Relaxed structures: SnSiGe2

In SnSiGe2, every Si atom was replaced by Zr, Nb or Pb. Each began in the structure of SnSiGe2, and the atoms and the lattice relaxed within its symmetry.

SnPbGe2 (P-4m2), relaxed in PBE (VASP):
{"group": "P-4m2", "cell": {"a": 4.474, "c": 6.333}, "sites": [["Ge", "2g", 0, 0.5, 0.7418], ["Pb", "1a", 0, 0, 0], ["Sn", "1c", 0.5, 0.5, 0.5]]}
